Relaxed structures: NiIn2

Films of NiIn2 with (010) faces were cut to different thicknesses. Each has the bulk's composition, and bare surfaces. The in-plane lattice was held at the bulk's, and all atoms relaxed.

The (010) surface of NiIn2 (Fddd), 4.7 Å film, relaxed in r2SCAN:
12
Lattice="9.1312 -0.0045 0 -1.5267 5.0592 0 0 0 17.0286" pbc="T T F"
In 4.566 -0.002 6.63
In 6.907 2.037 7.097
In 0.697 3.017 7.097
Ni 2.326 0.607 7.632
Ni 5.278 4.447 7.632
In 0 0 8.481
In 3.802 2.527 8.548
Ni 1.476 1.92 9.397
Ni 6.128 3.135 9.397
In 6.026 0.486 9.932
In 1.578 4.569 9.932
In -0.763 2.53 10.399

The (010) surface of NiIn2 (Fddd), 4.7 Å film, relaxed in PBEsol:
12
Lattice="9.0995 0 0 -1.5189 5.0335 0 0 0 17.0286" pbc="T T F"
In 4.55 0 6.654
In 6.876 2.042 7.121
In 0.705 2.991 7.121
Ni 2.302 0.612 7.612
Ni 5.278 4.422 7.612
In 0 0 8.5
In 3.79 2.517 8.529
Ni 1.488 1.905 9.417
Ni 6.093 3.129 9.417
In 6.014 0.474 9.908
In 1.567 4.559 9.908
In -0.759 2.517 10.375

The (010) surface of NiIn2 (Fddd), 4.7 Å film, relaxed in r2SCAN+rVV10:
12
Lattice="9.0938 -0.0017 0 -1.5189 5.0334 0 0 0 17.0286" pbc="T T F"
In 4.547 -0.001 6.626
In 6.871 2.038 7.107
In 0.704 2.994 7.107
Ni 2.311 0.61 7.619
Ni 5.264 4.422 7.619
In 0 0 8.487
In 3.787 2.516 8.541
Ni 1.477 1.906 9.41
Ni 6.098 3.126 9.41
In 6.01 0.476 9.922
In 1.565 4.556 9.922
In -0.759 2.517 10.403

The (010) surface of NiIn2 (Fddd), 7.0 Å film, relaxed in r2SCAN:
18
Lattice="9.1312 -0.0045 0 -1.5267 5.0592 0 0 0 19.3784" pbc="T T F"
In 4.566 -0.002 6.554
In 6.881 2.152 7.199
In 0.723 2.903 7.199
Ni 2.255 0.598 7.544
Ni 5.349 4.457 7.544
In 3.802 2.527 8.129
In 0 0 8.596
In 6.069 0.452 9.689
Ni 1.602 1.863 9.689
Ni 6.003 3.191 9.689
In 1.535 4.603 9.689
In -0.763 2.53 10.782
In 3.802 2.527 11.249
Ni 6.159 1.776 11.834
Ni 1.446 3.279 11.834
In 1.445 0.512 12.179
In 6.159 4.543 12.179
In 4.566 -0.002 12.825

The (010) surface of NiIn2 (Fddd), 7.0 Å film, relaxed in PBEsol:
18
Lattice="9.0995 0 0 -1.5189 5.0335 0 0 0 19.3784" pbc="T T F"
In 4.55 0 6.589
In 6.868 2.142 7.235
In 0.712 2.891 7.235
Ni 2.234 0.595 7.551
Ni 5.346 4.438 7.551
In 3.79 2.517 8.134
In 0 0 8.646
In 6.024 0.445 9.689
Ni 1.609 1.858 9.689
Ni 5.972 3.175 9.689
In 1.557 4.589 9.689
In -0.759 2.517 10.732
In 3.79 2.517 11.244
Ni 6.149 1.776 11.827
Ni 1.431 3.257 11.827
In 1.433 0.502 12.144
In 6.147 4.531 12.144
In 4.55 0 12.789

The (010) surface of NiIn2 (Fddd), 7.0 Å film, relaxed in r2SCAN+rVV10:
18
Lattice="9.0938 -0.0017 0 -1.5189 5.0334 0 0 0 19.3784" pbc="T T F"
In 4.547 -0.001 6.557
In 6.855 2.145 7.21
In 0.72 2.887 7.21
Ni 2.242 0.593 7.544
Ni 5.333 4.439 7.544
In 3.787 2.516 8.14
In 0 0 8.619
In 6.038 0.449 9.689
Ni 1.599 1.855 9.689
Ni 5.976 3.176 9.689
In 1.537 4.582 9.689
In -0.759 2.517 10.76
In 3.787 2.516 11.239
Ni 6.138 1.769 11.835
Ni 1.436 3.263 11.835
In 1.437 0.51 12.168
In 6.137 4.522 12.168
In 4.547 -0.001 12.822

The (010) surface of NiIn2 (Fddd), 9.4 Å film, relaxed in r2SCAN:
24
Lattice="9.1312 -0.0045 0 -1.5267 5.0592 0 0 0 21.7282" pbc="T T F"
In 4.566 -0.002 6.555
In 6.877 2.152 7.207
In 0.727 2.903 7.207
Ni 2.293 0.564 7.579
Ni 5.312 4.491 7.579
In 3.802 2.527 8.116
In 0 0 8.551
Ni 1.639 1.836 9.681
Ni 5.966 3.219 9.681
In 5.998 0.514 9.751
In 1.606 4.541 9.751
In -0.763 2.53 10.516
In 3.802 2.527 11.212
In 1.432 0.516 11.977
Ni 6.204 1.834 12.047
Ni 1.4 3.221 12.047
In 6.172 4.539 11.977
In 4.566 -0.002 13.177
In -0.763 2.53 13.612
Ni 6.858 0.561 14.149
Ni 0.746 4.493 14.149
In 2.312 2.154 14.521
In 5.293 2.9 14.521
In 0 0 15.173

The (010) surface of NiIn2 (Fddd), 9.4 Å film, relaxed in PBEsol:
24
Lattice="9.0995 0 0 -1.5189 5.0335 0 0 0 21.7282" pbc="T T F"
In 4.55 0 6.601
In 6.86 2.144 7.242
In 0.721 2.889 7.242
Ni 2.273 0.566 7.597
Ni 5.308 4.468 7.597
In 3.79 2.517 8.146
In 0 0 8.597
Ni 1.643 1.836 9.694
Ni 5.937 3.198 9.694
In 5.965 0.504 9.761
In 1.615 4.53 9.761
In -0.759 2.517 10.496
In 3.79 2.517 11.232
In 1.415 0.504 11.967
Ni 6.193 1.836 12.035
Ni 1.387 3.198 12.035
In 6.165 4.53 11.967
In 4.55 0 13.131
In -0.759 2.517 13.583
Ni 6.823 0.566 14.131
Ni 0.758 4.468 14.131
In 2.31 2.144 14.486
In 5.27 2.889 14.486
In 0 0 15.127

The (010) surface of NiIn2 (Fddd), 9.4 Å film, relaxed in r2SCAN+rVV10:
24
Lattice="9.0938 -0.0017 0 -1.5189 5.0334 0 0 0 21.7282" pbc="T T F"
In 4.547 -0.001 6.566
In 6.849 2.147 7.225
In 0.726 2.885 7.225
Ni 2.278 0.561 7.584
Ni 5.297 4.471 7.584
In 3.787 2.516 8.134
In 0 0 8.576
Ni 1.635 1.829 9.688
Ni 5.94 3.203 9.688
In 5.971 0.509 9.754
In 1.604 4.523 9.754
In -0.759 2.517 10.514
In 3.787 2.516 11.214
In 1.424 0.51 11.974
Ni 6.182 1.828 12.04
Ni 1.393 3.204 12.04
In 6.151 4.522 11.974
In 4.547 -0.001 13.152
In -0.759 2.517 13.595
Ni 6.825 0.56 14.145
Ni 0.75 4.472 14.145
In 2.302 2.148 14.504
In 5.272 2.884 14.504
In 0 0 15.163
